Relaxed structures: Ge5Si3C6

In Ge5Si3C6, one Ge atom in 20 (site 5 of 5) was replaced by Al or P. All runs used one cell of 56 atoms, in which the atoms and the lattice relaxed.

Ge5Si3C6 (Cm), relaxed in r2SCAN:
{"group": "Cm", "cell": {"a": 23.693, "b": 3.258, "c": 4.741, "beta": 101.26}, "sites": [["C", "2a", 0.0075, 0.5, 0.3017], ["C", "2a", 0.0692, 0.5, 0.5153], ["C", "2a", 0.1301, 0.5, 0.4137], ["C", "2a", 0.2081, 0, 0.9909], ["C", "2a", 0.3712, 0.5, 0.8259], ["C", "2a", 0.4275, 0.5, 0.6965], ["Ge", "2a", 0.0689, 0, 0.762], ["Ge", "2a", 0.1414, 0, 0.1815], ["Ge", "2a", 0.2017, 0.5, 0.7412], ["Ge", "2a", 0.2925, 0.5, 0.5576], ["Ge", "2a", 0.4953, 0.5, 0.0341], ["Si", "2a", 0.2821, 0, 0.2137], ["Si", "2a", 0.3664, 0, 0.0435], ["Si", "2a", 0.4385, 0, 0.4726]]}

Ge5Si3C6 (started in Cm), relaxed in PBEsol (doubtful: it relaxed to a cell whose proportions differ from the given one's by over 8%):
56
Lattice="-0.9531 6.4295 4.6455 0.9517 6.43 -4.6465 -11.9118 1.6087 0.0463" pbc="T T T"
Ge -10.888 8.039 -4.391
C -7.997 8.038 -4.242
C 0.486 4.822 -3.309
C 0.486 8.037 -3.309
Si -8.103 6.431 -3.173
Ge -4.138 8.038 -3.055
C -1.043 4.823 -2.902
C -1.044 8.037 -2.903
C -4.541 6.43 -1.945
C -4.542 9.645 -1.945
Si -10.084 6.431 -1.84
Si -10.085 9.646 -1.841
Ge -1.277 3.215 -1.741
Si -6.375 6.431 -1.652
Ge -1.277 6.43 -1.742
Si -6.375 9.646 -1.652
Ge -1.277 9.645 -1.742
C -10.043 4.823 -0.697
C -10.043 8.038 -0.698
C -10.043 11.253 -0.698
Ge -3.261 3.215 -0.452
Ge -3.261 6.43 -0.453
Ge -3.262 9.645 -0.453
Ge -6.959 1.609 -0.055
Ge -6.959 4.824 -0.055
Ge -6.959 8.039 -0.056
Ge -6.96 11.254 -0.056
Ge -11.84 4.823 0.255
Ge -11.84 8.038 0.255
Ge -11.841 11.253 0.255
C -8.949 4.823 0.405
C -8.95 8.038 0.404
C -8.95 11.253 0.404
C -3.214 1.608 0.736
C -3.215 4.822 0.736
C -3.215 8.037 0.735
C -3.215 11.252 0.735
C -0.466 4.822 1.337
C -0.467 8.037 1.337
Si -9.055 3.215 1.474
Si -9.056 6.43 1.473
Si -9.056 9.645 1.473
Ge -5.09 4.823 1.591
Ge -5.09 8.037 1.591
Ge -5.09 11.252 1.591
C -1.996 4.822 1.744
C -1.996 8.037 1.743
C -5.494 6.43 2.701
C -5.494 9.645 2.701
Si -11.037 6.43 2.806
Si -11.037 9.645 2.806
Ge -2.229 6.43 2.904
Si -7.327 6.431 2.994
Si -7.328 9.646 2.994
C -10.995 8.038 3.948
Ge -4.214 6.43 4.193

Ge5Si3C6 (started in Cm), relaxed in HSE06:
56
Lattice="-0.9464 6.5086 4.6297 0.9457 6.5085 -4.6298 -11.8369 1.6278 0.0454" pbc="T T T"
Ge -10.817 8.136 -4.378
C -7.92 8.136 -4.213
C 0.493 4.881 -3.303
C 0.493 8.136 -3.303
Si -8.02 6.509 -3.162
Ge -4.146 8.136 -3.046
C -1.048 4.881 -2.882
C -1.048 8.136 -2.882
C -4.519 6.509 -1.952
C -4.519 9.763 -1.952
Si -10.006 6.509 -1.829
Si -10.006 9.763 -1.829
Ge -1.272 3.254 -1.741
Ge -1.272 6.509 -1.741
Ge -1.273 9.763 -1.741
Si -6.343 3.255 -1.596
Si -6.344 6.509 -1.596
Si -6.344 9.763 -1.596
C -9.972 4.882 -0.688
C -9.972 8.136 -0.688
C -9.973 11.39 -0.688
Ge -3.253 3.254 -0.452
Ge -3.253 6.509 -0.452
Ge -3.254 9.763 -0.452
Ge -6.902 1.628 -0.102
Ge -6.902 4.882 -0.102
Ge -6.903 8.136 -0.102
Ge -6.903 11.391 -0.102
Ge -11.763 4.882 0.252
Ge -11.763 8.136 0.252
Ge -11.764 11.391 0.252
C -8.866 4.882 0.416
C -8.866 8.136 0.416
C -8.866 11.39 0.416
C -3.222 1.627 0.726
C -3.222 4.882 0.726
C -3.222 8.136 0.726
C -3.222 11.39 0.726
C -0.453 4.881 1.327
C -0.453 8.136 1.327
Si -8.966 3.255 1.468
Si -8.966 6.509 1.468
Si -8.967 9.763 1.468
Ge -5.092 4.882 1.584
Ge -5.092 8.136 1.584
Ge -5.092 11.39 1.584
C -1.994 4.881 1.747
C -1.995 8.136 1.747
C -5.465 6.509 2.678
C -5.465 9.763 2.678
Si -10.952 6.509 2.801
Si -10.952 9.763 2.801
Ge -2.219 6.509 2.889
Si -7.29 6.509 3.034
C -10.919 8.136 3.942
Ge -4.2 6.509 4.177

Ge5Si3C6 (Cm), relaxed in HISS:
{"group": "Cm", "cell": {"a": 23.494, "b": 3.245, "c": 4.693, "beta": 101.28}, "sites": [["C", "2a", 0.0075, 0.5, 0.3005], ["C", "2a", 0.0694, 0.5, 0.5157], ["C", "2a", 0.1305, 0.5, 0.4139], ["C", "2a", 0.2078, 0, 0.9889], ["C", "2a", 0.3707, 0.5, 0.8252], ["C", "2a", 0.4276, 0.5, 0.6989], ["Ge", "2a", 0.0689, 0, 0.7605], ["Ge", "2a", 0.1415, 0, 0.1819], ["Ge", "2a", 0.202, 0.5, 0.7413], ["Ge", "2a", 0.2926, 0.5, 0.5554], ["Ge", "2a", 0.4952, 0.5, 0.0346], ["Si", "2a", 0.2817, 0, 0.2171], ["Si", "2a", 0.3658, 0, 0.0424], ["Si", "2a", 0.4385, 0, 0.4738]]}

Al substituting for Ge (site 5 of 5) in Ge5Si3C6 (Cm), 1 in 20, relaxed in r2SCAN:
56
Lattice="-0.9534 6.4784 4.6677 0.9535 6.4784 -4.6677 -11.8816 1.6195 0.0554" pbc="T T T"
Ge -10.86 8.107 -4.411
C -7.946 8.101 -4.24
C 0.507 4.868 -3.337
C 0.503 8.095 -3.307
Si -8.065 6.478 -3.176
Ge -4.14 8.095 -3.063
C -1.046 4.88 -2.922
C -1.055 8.096 -2.881
C -4.546 6.469 -1.963
C -4.541 9.718 -1.961
Al -1.255 3.239 -1.832
Si -10.048 6.472 -1.834
Ge -1.277 6.46 -1.75
Si -10.051 9.714 -1.836
Ge -1.277 9.718 -1.742
Si -6.367 3.242 -1.623
Si -6.365 6.472 -1.619
Si -6.364 9.718 -1.623
C -10.001 4.859 -0.681
C -10.004 8.092 -0.694
C -10.008 11.337 -0.693
Ge -3.201 3.239 -0.461
Ge -3.261 6.466 -0.458
Ge -3.26 9.717 -0.456
Ge -6.924 1.622 -0.071
Ge -6.918 4.857 -0.062
Ge -6.923 8.098 -0.073
Ge -6.924 11.336 -0.073
Ge -11.862 4.859 0.237
Ge -11.813 8.089 0.257
Ge -11.813 11.337 0.26
C -8.899 4.859 0.43
C -8.9 8.096 0.426
C -8.9 11.337 0.424
C -3.236 8.086 0.718
C -3.235 11.349 0.718
C -3.246 1.619 0.751
C -3.242 4.859 0.752
C -0.449 8.088 1.331
C -0.449 4.862 1.361
Si -9.019 3.242 1.493
Si -9.018 6.477 1.493
Si -9.023 9.717 1.493
Ge -5.088 4.863 1.605
Ge -5.096 8.106 1.604
Ge -5.095 11.329 1.604
C -2.001 8.077 1.745
C -2.006 4.861 1.787
C -5.498 6.487 2.706
C -5.499 9.717 2.717
Si -11.004 6.482 2.832
Si -11.003 9.724 2.833
Ge -2.23 6.497 2.918
Si -7.318 6.481 3.047
C -10.956 8.104 3.975
Ge -4.214 6.491 4.21

Al substituting for Ge (site 5 of 5) in Ge5Si3C6 (Cm), 1 in 20, relaxed in PBEsol (doubtful: it relaxed to a cell whose proportions differ from the given one's by over 8%):
56
Lattice="-0.9526 6.4324 4.6686 0.9519 6.4322 -4.6684 -11.8753 1.6087 0.0537" pbc="T T T"
Ge -10.849 8.051 -4.406
C -7.958 8.044 -4.256
C 0.49 4.833 -3.335
C 0.485 8.037 -3.304
Si -8.08 6.431 -3.188
Ge -4.118 8.037 -3.053
C -1.038 4.849 -2.94
C -1.05 8.038 -2.893
C -4.536 6.422 -1.956
C -4.53 9.649 -1.954
Al -1.249 3.216 -1.837
Si -10.06 6.426 -1.838
Ge -1.271 6.413 -1.752
Si -10.063 9.645 -1.838
Ge -1.271 9.649 -1.744
Si -6.36 9.652 -1.652
Si -6.362 6.418 -1.646
C -9.999 4.825 -0.684
C -9.999 8.034 -0.697
C -10.003 11.257 -0.696
Ge -3.194 3.216 -0.452
Ge -3.257 6.419 -0.452
Ge -3.255 9.648 -0.45
Ge -6.926 1.615 -0.051
Ge -6.925 8.04 -0.053
Ge -6.924 4.818 -0.032
Ge -6.925 11.256 -0.048
Ge -11.856 4.825 0.242
Ge -11.802 8.031 0.262
Ge -11.803 11.257 0.265
C -8.916 4.824 0.416
C -8.911 8.039 0.41
C -8.911 11.256 0.408
C -3.215 8.029 0.727
C -3.213 11.268 0.727
C -3.225 1.608 0.762
C -3.219 4.825 0.763
C -0.464 8.031 1.333
C -0.465 4.828 1.364
Si -9.034 3.218 1.484
Si -9.033 6.432 1.483
Si -9.038 9.649 1.481
Ge -5.062 4.829 1.615
Ge -5.07 8.05 1.614
Ge -5.068 11.248 1.614
C -1.993 8.016 1.728
C -1.998 4.827 1.776
C -5.486 6.442 2.713
C -5.484 9.649 2.729
Si -11.013 6.438 2.83
Si -11.015 9.656 2.83
Ge -2.222 6.452 2.917
Si -7.312 6.436 3.019
Si -7.314 9.657 3.013
C -10.95 8.048 3.973
Ge -4.208 6.446 4.216

Al substituting for Ge (site 5 of 5) in Ge5Si3C6 (Cm), 1 in 20, relaxed in HSE06:
56
Lattice="-0.9507 6.4562 4.6602 0.9509 6.4561 -4.6601 -11.8526 1.6139 0.0545" pbc="T T T"
Ge -10.83 8.08 -4.399
C -7.928 8.074 -4.239
C 0.501 4.851 -3.333
C 0.496 8.067 -3.302
Si -8.051 6.455 -3.178
Ge -4.123 8.067 -3.05
C -1.042 4.865 -2.925
C -1.052 8.068 -2.881
C -4.53 6.446 -1.958
C -4.526 9.684 -1.955
Al -1.249 3.228 -1.832
Si -10.033 6.449 -1.829
Ge -1.27 6.437 -1.754
Si -10.035 9.681 -1.831
Ge -1.27 9.684 -1.745
Si -6.349 3.23 -1.633
Si -6.348 6.445 -1.626
Si -6.348 9.683 -1.627
C -9.977 4.842 -0.675
C -9.982 8.064 -0.689
C -9.985 11.298 -0.688
Ge -3.197 3.228 -0.456
Ge -3.253 6.443 -0.453
Ge -3.252 9.684 -0.45
Ge -6.912 1.621 -0.063
Ge -6.905 4.836 -0.057
Ge -6.91 8.066 -0.069
Ge -6.91 11.3 -0.071
Ge -11.826 4.842 0.241
Ge -11.781 8.06 0.261
Ge -11.781 11.298 0.264
C -8.874 4.842 0.424
C -8.879 8.067 0.417
C -8.878 11.298 0.416
C -3.226 8.059 0.719
C -3.225 11.309 0.719
C -3.236 1.613 0.753
C -3.233 4.843 0.754
C -0.451 8.061 1.328
C -0.453 4.846 1.359
Si -9.003 3.23 1.484
Si -9.002 6.455 1.483
Si -9.007 9.684 1.481
Ge -5.069 4.846 1.611
Ge -5.074 8.078 1.607
Ge -5.074 11.29 1.607
C -1.993 8.047 1.736
C -2 4.844 1.779
C -5.48 6.466 2.703
C -5.482 9.684 2.713
Si -10.984 6.46 2.829
Si -10.984 9.691 2.83
Ge -2.22 6.475 2.907
Si -7.298 6.466 3.034
C -10.931 8.076 3.973
Ge -4.203 6.469 4.207

Al substituting for Ge (site 5 of 5) in Ge5Si3C6 (Cm), 1 in 20, relaxed in HISS:
56
Lattice="-0.9447 6.4221 4.6329 0.9449 6.4219 -4.6326 -11.7873 1.6053 0.0523" pbc="T T T"
Ge -10.775 8.037 -4.379
C -7.877 8.031 -4.212
C 0.504 4.826 -3.319
C 0.498 8.024 -3.287
Si -8.002 6.42 -3.158
Ge -4.107 8.024 -3.034
C -1.04 4.841 -2.906
C -1.05 8.026 -2.862
C -4.503 6.412 -1.95
C -4.5 9.633 -1.946
Al -1.245 3.211 -1.819
Si -9.974 6.415 -1.818
Si -9.976 9.63 -1.82
Ge -1.265 6.404 -1.744
Ge -1.266 9.633 -1.735
Si -6.311 3.211 -1.617
Si -6.309 6.411 -1.611
Si -6.309 9.631 -1.61
C -9.924 4.816 -0.669
C -9.931 8.021 -0.683
C -9.934 11.238 -0.682
Ge -3.183 3.211 -0.455
Ge -3.235 6.409 -0.453
Ge -3.234 9.633 -0.451
Ge -6.874 1.612 -0.064
Ge -6.865 4.81 -0.06
Ge -6.872 8.023 -0.07
Ge -6.871 11.241 -0.073
Ge -11.76 4.817 0.237
Ge -11.72 8.018 0.254
Ge -11.72 11.238 0.257
C -8.814 4.816 0.424
C -8.822 8.024 0.417
C -8.821 11.238 0.415
C -3.228 1.604 0.744
C -3.226 4.818 0.745
C -3.219 8.016 0.708
C -3.219 11.25 0.709
C -0.446 4.82 1.347
C -0.442 8.018 1.315
Si -8.946 3.213 1.477
Si -8.945 6.421 1.475
Si -8.95 9.632 1.473
Ge -5.048 4.82 1.6
Ge -5.052 8.035 1.595
Ge -5.052 11.23 1.594
C -1.986 8.002 1.726
C -1.993 4.818 1.771
C -5.447 6.432 2.684
C -5.451 9.633 2.691
Si -10.919 6.425 2.813
Si -10.919 9.639 2.814
Ge -2.21 6.44 2.889
Si -7.253 6.434 3.022
C -10.875 8.033 3.951
Ge -4.179 6.435 4.18

P substituting for Ge (site 5 of 5) in Ge5Si3C6 (Cm), 1 in 20, relaxed in r2SCAN:
56
Lattice="-0.954 6.4754 4.6324 0.9572 6.4764 -4.6332 -11.8892 1.616 0.0591" pbc="T T T"
Ge -10.865 8.079 -4.358
C -7.955 8.09 -4.213
C 0.494 4.836 -3.282
C 0.491 8.097 -3.325
Si -8.054 6.475 -3.149
Ge -4.159 8.099 -3.059
C -1.039 8.086 -2.894
C -1.05 4.796 -2.848
C -4.53 6.485 -1.934
C -4.537 9.713 -1.945
P -1.277 3.238 -1.76
Si -10.037 6.478 -1.826
Si -10.035 9.717 -1.832
Ge -1.28 6.473 -1.715
Ge -1.279 9.714 -1.729
Si -6.347 3.24 -1.595
Si -6.363 6.479 -1.602
Si -6.366 9.715 -1.607
C -10.042 4.855 -0.705
C -10.024 8.099 -0.685
C -10.015 11.33 -0.687
Ge -3.247 3.237 -0.453
Ge -3.264 9.713 -0.455
Ge -3.257 6.492 -0.439
Ge -6.936 1.614 -0.095
Ge -6.953 4.858 -0.091
Ge -6.933 8.096 -0.085
Ge -6.932 11.331 -0.082
Ge -11.827 4.853 0.25
Ge -11.82 8.105 0.275
Ge -11.811 11.329 0.262
C -8.941 4.854 0.421
C -8.909 8.097 0.425
C -8.909 11.331 0.428
C -3.206 1.618 0.711
C -3.205 4.856 0.71
C -3.231 8.116 0.753
C -3.23 11.31 0.752
C -0.465 4.854 1.308
C -0.459 8.116 1.35
Si -9.017 3.233 1.48
Si -9.015 6.475 1.481
Si -8.999 9.712 1.488
Ge -5.117 4.849 1.572
Ge -5.113 8.088 1.59
Ge -5.11 11.337 1.59
C -1.995 4.865 1.739
C -2.004 8.155 1.785
C -5.486 6.462 2.696
C -5.464 9.713 2.697
Si -10.992 6.467 2.8
Si -10.99 9.707 2.807
Ge -2.236 6.478 2.918
Si -7.319 6.465 3.025
C -10.98 8.086 3.945
Ge -4.213 6.458 4.193

P substituting for Ge (site 5 of 5) in Ge5Si3C6 (Cm), 1 in 20, relaxed in PBEsol (doubtful: it relaxed to a cell whose proportions differ from the given one's by over 8%):
56
Lattice="-0.9496 6.3819 4.626 0.9537 6.3832 -4.627 -11.9579 1.5918 0.0346" pbc="T T T"
Ge -10.935 7.959 -4.37
C -8.035 7.971 -4.247
C 0.478 4.766 -3.27
C 0.476 7.981 -3.316
Si -8.135 6.382 -3.165
Ge -4.153 7.984 -3.069
C -1.048 4.721 -2.853
C -1.037 7.968 -2.906
C -4.545 6.393 -1.929
Si -10.122 9.576 -1.855
C -4.551 9.575 -1.941
P -1.283 3.191 -1.763
Si -10.123 6.386 -1.846
Si -6.378 3.212 -1.657
Si -6.388 6.375 -1.668
Ge -1.284 6.38 -1.715
Si -6.391 9.592 -1.684
Ge -1.283 9.574 -1.731
C -10.117 4.784 -0.728
C -10.094 7.983 -0.702
C -10.087 11.165 -0.708
Ge -3.259 3.19 -0.459
Ge -3.276 9.573 -0.456
Ge -3.267 6.402 -0.439
Ge -6.993 1.583 -0.076
Ge -6.99 7.984 -0.059
Ge -7.015 4.794 -0.033
Ge -6.992 11.161 -0.03
Ge -11.894 4.782 0.225
Ge -11.879 11.165 0.241
Ge -11.886 7.99 0.256
C -9.035 4.785 0.383
C -8.987 7.981 0.388
C -8.997 11.166 0.391
C -3.192 1.594 0.714
C -3.179 4.786 0.714
C -3.22 8 0.762
C -3.211 11.146 0.761
C -0.471 4.784 1.312
C -0.474 7.999 1.355
Si -9.098 3.186 1.453
Si -9.095 6.38 1.458
Si -9.079 9.572 1.468
Ge -5.09 4.777 1.554
Ge -5.106 7.969 1.579
Ge -5.092 11.174 1.579
C -1.983 4.796 1.722
C -2.002 8.044 1.774
C -5.494 6.363 2.695
C -5.481 9.574 2.695
Si -11.072 6.372 2.772
Si -11.073 9.564 2.779
Si -7.34 6.344 2.945
Ge -2.235 6.386 2.911
C -11.047 7.967 3.92
Ge -4.219 6.361 4.186

P substituting for Ge (site 5 of 5) in Ge5Si3C6 (Cm), 1 in 20, relaxed in HSE06:
56
Lattice="-0.9524 6.4748 4.618 0.9537 6.4755 -4.6186 -11.8503 1.6175 0.0604" pbc="T T T"
Ge -10.825 8.078 -4.334
C -7.926 8.089 -4.202
C 0.485 4.834 -3.271
C 0.483 8.097 -3.317
Si -8.026 6.476 -3.144
Ge -4.145 8.099 -3.048
C -1.037 8.084 -2.888
C -1.048 4.792 -2.839
C -4.511 6.486 -1.93
C -4.519 9.713 -1.941
P -1.27 3.238 -1.759
Si -10.01 6.479 -1.815
Si -10.009 9.717 -1.822
Ge -1.273 6.472 -1.715
Ge -1.272 9.713 -1.73
Si -6.325 3.24 -1.585
Si -6.341 6.48 -1.594
Si -6.345 9.715 -1.598
C -10.01 4.855 -0.696
C -9.992 8.1 -0.674
C -9.984 11.33 -0.678
Ge -3.241 3.237 -0.448
Ge -3.25 6.493 -0.432
Ge -3.258 9.712 -0.448
Ge -6.916 1.614 -0.101
Ge -6.933 4.859 -0.098
Ge -6.914 8.096 -0.091
Ge -6.913 11.331 -0.088
Ge -11.783 4.854 0.258
Ge -11.778 8.107 0.284
Ge -11.77 11.33 0.271
C -8.908 4.855 0.417
C -8.877 8.097 0.421
C -8.878 11.33 0.424
C -3.198 1.618 0.71
C -3.197 4.856 0.709
C -3.222 8.116 0.755
C -3.222 11.308 0.755
C -0.47 4.853 1.301
C -0.466 8.117 1.347
Si -8.986 3.233 1.47
Si -8.985 6.475 1.471
Si -8.969 9.712 1.478
Ge -5.1 4.848 1.568
Ge -5.098 8.087 1.587
Ge -5.095 11.337 1.588
C -1.991 4.865 1.73
C -2 8.159 1.78
C -5.464 6.461 2.686
C -5.444 9.713 2.687
Si -10.962 6.467 2.796
Si -10.96 9.707 2.803
Ge -2.226 6.478 2.903
Si -7.295 6.465 3.018
C -10.947 8.086 3.941
Ge -4.203 6.456 4.185
